Relaxed structures: NaZnSO4F

In NaZnSO4F, every Na atom was replaced by Li, K or Ag. Each began in the structure of NaZnSO4F, and the atoms and the lattice relaxed within its symmetry.

NaZnSO4F (C2/c), relaxed in BEEF-vdW (VASP):
{"group": "C2/c", "cell": {"a": 6.795, "b": 8.762, "c": 7.221, "beta": 113.88}, "sites": [["F", "4e", 0, 0.0858, 0.75], ["Na", "4e", 0, 0.3364, 0.75], ["O", "8f", 0.1048, 0.2233, 0.1456], ["O", "8f", 0.1621, 0.4214, 0.4023], ["S", "4e", 0, 0.3207, 0.25], ["Zn", "4a", 0, 0, 0]]}

NaZnSO4F (C2/c), relaxed in r2SCAN+D3(BJ)-ATM (our DFT code):
{"group": "C2/c", "cell": {"a": 6.607, "b": 8.599, "c": 7.051, "beta": 114.06}, "sites": [["F", "4e", 0, 0.086, 0.75], ["Na", "4e", 0, 0.3361, 0.75], ["O", "8f", 0.108, 0.2216, 0.145], ["O", "8f", 0.1653, 0.4221, 0.4068], ["S", "4e", 0, 0.3201, 0.25], ["Zn", "4a", 0, 0, 0]]}

NaZnSO4F (C2/c), relaxed in CAM-B3LYP (our DFT code):
{"group": "C2/c", "cell": {"a": 6.672, "b": 8.602, "c": 7.144, "beta": 114.19}, "sites": [["F", "4e", 0, 0.0843, 0.75], ["Na", "4e", 0, 0.3335, 0.75], ["O", "8f", 0.1027, 0.2231, 0.144], ["O", "8f", 0.1655, 0.423, 0.401], ["S", "4e", 0, 0.3214, 0.25], ["Zn", "4a", 0, 0, 0]]}

NaZnSO4F (C2/c), relaxed in PBEsol+D3 (SIESTA):
{"group": "C2/c", "cell": {"a": 6.548, "b": 8.622, "c": 6.989, "beta": 113.4}, "sites": [["F", "4e", 0, 0.0914, 0.75], ["Na", "4e", 0, 0.3419, 0.75], ["O", "8f", 0.117, 0.2165, 0.1475], ["O", "8f", 0.1636, 0.4189, 0.4145], ["S", "4e", 0, 0.3163, 0.25], ["Zn", "4a", 0, 0, 0]]}

LiZnSO4F (C2/c), unstable to distortion according to a learned potential, relaxed in PBEsol (our DFT code):
{"group": "C2/c", "cell": {"a": 6.836, "b": 8.029, "c": 7.159, "beta": 115.63}, "sites": [["F", "4e", 0, 0.1056, 0.75], ["Li", "4e", 0, 0.3325, 0.75], ["O", "8f", 0.0972, 0.2315, 0.141], ["O", "8f", 0.1675, 0.45, 0.4004], ["S", "4e", 0, 0.3365, 0.25], ["Zn", "4a", 0, 0, 0]]}

LiZnSO4F (C2/c), unstable to distortion according to a learned potential, relaxed in r2SCAN (our DFT code):
{"group": "C2/c", "cell": {"a": 6.802, "b": 8.043, "c": 7.127, "beta": 115.46}, "sites": [["F", "4e", 0, 0.1047, 0.75], ["Li", "4e", 0, 0.3316, 0.75], ["O", "8f", 0.0978, 0.2322, 0.1418], ["O", "8f", 0.1667, 0.449, 0.4008], ["S", "4e", 0, 0.3368, 0.25], ["Zn", "4a", 0, 0, 0]]}

LiZnSO4F (C2/c), unstable to distortion according to a learned potential, relaxed in BEEF-vdW (VASP):
{"group": "C2/c", "cell": {"a": 7.335, "b": 8.09, "c": 7.307, "beta": 117.51}, "sites": [["F", "4e", 0, 0.1041, 0.75], ["Li", "4e", 0, 0.3275, 0.75], ["O", "8f", 0.0506, 0.2513, 0.1123], ["O", "8f", 0.1735, 0.4699, 0.3729], ["S", "4e", 0, 0.3545, 0.25], ["Zn", "4a", 0, 0, 0]]}

LiZnSO4F (C2/c), unstable to distortion according to a learned potential, relaxed in r2SCAN+D3(BJ)-ATM (our DFT code):
{"group": "C2/c", "cell": {"a": 6.738, "b": 8.032, "c": 7.094, "beta": 115.26}, "sites": [["F", "4e", 0, 0.1053, 0.75], ["Li", "4e", 0, 0.3321, 0.75], ["O", "8f", 0.1022, 0.2308, 0.1443], ["O", "8f", 0.1658, 0.4478, 0.4034], ["S", "4e", 0, 0.3356, 0.25], ["Zn", "4a", 0, 0, 0]]}

LiZnSO4F (C2/c), unstable to distortion according to a learned potential, relaxed in PBEsol+D3 (SIESTA) (doubtful: it relaxed to a cell whose proportions differ from the given one's by over 8%):
{"group": "C2/c", "cell": {"a": 6.525, "b": 8.118, "c": 7.015, "beta": 114.14}, "sites": [["F", "4e", 0, 0.1079, 0.75], ["Li", "4e", 0, 0.3363, 0.75], ["O", "8f", 0.1233, 0.2216, 0.155], ["O", "8f", 0.1611, 0.4387, 0.4162], ["S", "4e", 0, 0.3273, 0.25], ["Zn", "4a", 0, 0, 0]]}

KZnSO4F (C2/c), unstable to distortion according to a learned potential, relaxed in PBEsol (our DFT code):
{"group": "C2/c", "cell": {"a": 6.971, "b": 9.109, "c": 7.164, "beta": 113.44}, "sites": [["F", "4e", 0, 0.0728, 0.75], ["K", "4e", 0, 0.3435, 0.75], ["O", "8f", 0.0922, 0.2074, 0.1351], ["O", "8f", 0.1657, 0.3968, 0.3961], ["S", "4e", 0, 0.3024, 0.25], ["Zn", "4a", 0, 0, 0]]}

KZnSO4F (C2/c), unstable to distortion according to a learned potential, relaxed in r2SCAN (our DFT code):
{"group": "C2/c", "cell": {"a": 6.954, "b": 9.131, "c": 7.152, "beta": 113.53}, "sites": [["F", "4e", 0, 0.0711, 0.75], ["K", "4e", 0, 0.3425, 0.75], ["O", "8f", 0.0912, 0.209, 0.1353], ["O", "8f", 0.1657, 0.3971, 0.3957], ["S", "4e", 0, 0.3033, 0.25], ["Zn", "4a", 0, 0, 0]]}

KZnSO4F (C2/c), unstable to distortion according to a learned potential, relaxed in BEEF-vdW (VASP):
{"group": "C2/c", "cell": {"a": 7.195, "b": 9.328, "c": 7.256, "beta": 111.56}, "sites": [["F", "4e", 0, 0.0749, 0.75], ["K", "4e", 0, 0.3474, 0.75], ["O", "8f", 0.0921, 0.204, 0.1369], ["O", "8f", 0.156, 0.3892, 0.3913], ["S", "4e", 0, 0.2978, 0.25], ["Zn", "4a", 0, 0, 0]]}

KZnSO4F (C2/c), unstable to distortion according to a learned potential, relaxed in r2SCAN+D3(BJ)-ATM (our DFT code):
{"group": "C2/c", "cell": {"a": 6.919, "b": 9.111, "c": 7.13, "beta": 113.78}, "sites": [["F", "4e", 0, 0.0714, 0.75], ["K", "4e", 0, 0.3424, 0.75], ["O", "8f", 0.092, 0.21, 0.1357], ["O", "8f", 0.1665, 0.3983, 0.3973], ["S", "4e", 0, 0.3043, 0.25], ["Zn", "4a", 0, 0, 0]]}

KZnSO4F (C2/c), unstable to distortion according to a learned potential, relaxed in PBEsol+D3 (SIESTA):
{"group": "C2/c", "cell": {"a": 6.858, "b": 9.126, "c": 7.082, "beta": 113.42}, "sites": [["F", "4e", 0, 0.0766, 0.75], ["K", "4e", 0, 0.3447, 0.75], ["O", "8f", 0.0984, 0.2074, 0.1361], ["O", "8f", 0.1674, 0.3981, 0.4037], ["S", "4e", 0, 0.3032, 0.25], ["Zn", "4a", 0, 0, 0]]}

AgZnSO4F (C2/c), relaxed in PBEsol (our DFT code):
{"group": "C2/c", "cell": {"a": 6.721, "b": 8.775, "c": 7.194, "beta": 114.77}, "sites": [["Ag", "4e", 0, 0.3416, 0.75], ["F", "4e", 0, 0.0798, 0.75], ["O", "8f", 0.1026, 0.2166, 0.1427], ["O", "8f", 0.1688, 0.4144, 0.4034], ["S", "4e", 0, 0.3141, 0.25], ["Zn", "4a", 0, 0, 0]]}

AgZnSO4F (C2/c), relaxed in r2SCAN (our DFT code):
{"group": "C2/c", "cell": {"a": 6.723, "b": 8.831, "c": 7.164, "beta": 114.69}, "sites": [["Ag", "4e", 0, 0.3406, 0.75], ["F", "4e", 0, 0.0778, 0.75], ["O", "8f", 0.1006, 0.2175, 0.1418], ["O", "8f", 0.1685, 0.4129, 0.4024], ["S", "4e", 0, 0.314, 0.25], ["Zn", "4a", 0, 0, 0]]}

AgZnSO4F (C2/c), relaxed in BEEF-vdW (VASP):
{"group": "C2/c", "cell": {"a": 6.958, "b": 8.974, "c": 7.344, "beta": 114.5}, "sites": [["Ag", "4e", 0, 0.3424, 0.75], ["F", "4e", 0, 0.0784, 0.75], ["O", "8f", 0.0959, 0.2169, 0.1419], ["O", "8f", 0.165, 0.4101, 0.3971], ["S", "4e", 0, 0.3126, 0.25], ["Zn", "4a", 0, 0, 0]]}

AgZnSO4F (C2/c), relaxed in r2SCAN+D3(BJ)-ATM (our DFT code):
{"group": "C2/c", "cell": {"a": 6.69, "b": 8.823, "c": 7.133, "beta": 114.69}, "sites": [["Ag", "4e", 0, 0.3411, 0.75], ["F", "4e", 0, 0.0783, 0.75], ["O", "8f", 0.1019, 0.2174, 0.1423], ["O", "8f", 0.1686, 0.4128, 0.4039], ["S", "4e", 0, 0.3139, 0.25], ["Zn", "4a", 0, 0, 0]]}

AgZnSO4F (C2/c), relaxed in CAM-B3LYP (our DFT code):
{"group": "C2/c", "cell": {"a": 6.806, "b": 8.833, "c": 7.241, "beta": 114.67}, "sites": [["Ag", "4e", 0, 0.3384, 0.75], ["F", "4e", 0, 0.0759, 0.75], ["O", "8f", 0.0943, 0.2183, 0.1401], ["O", "8f", 0.1681, 0.4129, 0.3959], ["S", "4e", 0, 0.3144, 0.25], ["Zn", "4a", 0, 0, 0]]}

AgZnSO4F (C2/c), relaxed in PBEsol+D3 (SIESTA):
{"group": "C2/c", "cell": {"a": 6.607, "b": 8.836, "c": 7.055, "beta": 114.53}, "sites": [["Ag", "4e", 0, 0.3427, 0.75], ["F", "4e", 0, 0.0822, 0.75], ["O", "8f", 0.1114, 0.2147, 0.1445], ["O", "8f", 0.1683, 0.4122, 0.4138], ["S", "4e", 0, 0.3124, 0.25], ["Zn", "4a", 0, 0, 0]]}

AgZnSO4F (C2/c), held on the lattice of NaZnSO4F, relaxed in HSE06 (our DFT code):
{"group": "C2/c", "cell": {"a": 6.713, "b": 8.636, "c": 7.16, "beta": 114.09}, "sites": [["Ag", "4e", 0, 0.3413, 0.75], ["F", "4e", 0, 0.0782, 0.75], ["O", "8f", 0.1013, 0.216, 0.1427], ["O", "8f", 0.1667, 0.4128, 0.4011], ["S", "4e", 0, 0.3134, 0.25], ["Zn", "4a", 0, 0, 0]]}

AgZnSO4F (C2/c), held on the lattice of NaZnSO4F, relaxed in PBEsol (our DFT code):
{"group": "C2/c", "cell": {"a": 6.663, "b": 8.623, "c": 7.114, "beta": 114.16}, "sites": [["Ag", "4e", 0, 0.343, 0.75], ["F", "4e", 0, 0.0813, 0.75], ["O", "8f", 0.1065, 0.2149, 0.1435], ["O", "8f", 0.1677, 0.4143, 0.4061], ["S", "4e", 0, 0.3133, 0.25], ["Zn", "4a", 0, 0, 0]]}

AgZnSO4F (C2/c), held on the lattice of NaZnSO4F, relaxed in r2SCAN (our DFT code):
{"group": "C2/c", "cell": {"a": 6.638, "b": 8.617, "c": 7.083, "beta": 114.08}, "sites": [["Ag", "4e", 0, 0.3419, 0.75], ["F", "4e", 0, 0.0792, 0.75], ["O", "8f", 0.1057, 0.2156, 0.1433], ["O", "8f", 0.1675, 0.4133, 0.406], ["S", "4e", 0, 0.3134, 0.25], ["Zn", "4a", 0, 0, 0]]}

AgZnSO4F (C2/c), held on the lattice of NaZnSO4F, relaxed in BEEF-vdW (VASP):
{"group": "C2/c", "cell": {"a": 6.796, "b": 8.762, "c": 7.22, "beta": 113.87}, "sites": [["Ag", "4e", 0, 0.3433, 0.75], ["F", "4e", 0, 0.0802, 0.75], ["O", "8f", 0.1032, 0.2155, 0.1441], ["O", "8f", 0.1645, 0.411, 0.4024], ["S", "4e", 0, 0.3124, 0.25], ["Zn", "4a", 0, 0, 0]]}

AgZnSO4F (C2/c), held on the lattice of NaZnSO4F, relaxed in r2SCAN+D3(BJ)-ATM (our DFT code):
{"group": "C2/c", "cell": {"a": 6.606, "b": 8.6, "c": 7.052, "beta": 114.06}, "sites": [["Ag", "4e", 0, 0.3424, 0.75], ["F", "4e", 0, 0.0797, 0.75], ["O", "8f", 0.1069, 0.2155, 0.1436], ["O", "8f", 0.1676, 0.4132, 0.4073], ["S", "4e", 0, 0.3134, 0.25], ["Zn", "4a", 0, 0, 0]]}

AgZnSO4F (C2/c), held on the lattice of NaZnSO4F, relaxed in PBEsol+D3 (SIESTA):
{"group": "C2/c", "cell": {"a": 6.548, "b": 8.623, "c": 6.989, "beta": 113.4}, "sites": [["Ag", "4e", 0, 0.3447, 0.75], ["F", "4e", 0, 0.0835, 0.75], ["O", "8f", 0.1152, 0.213, 0.1447], ["O", "8f", 0.1667, 0.4125, 0.4151], ["S", "4e", 0, 0.3121, 0.25], ["Zn", "4a", 0, 0, 0]]}
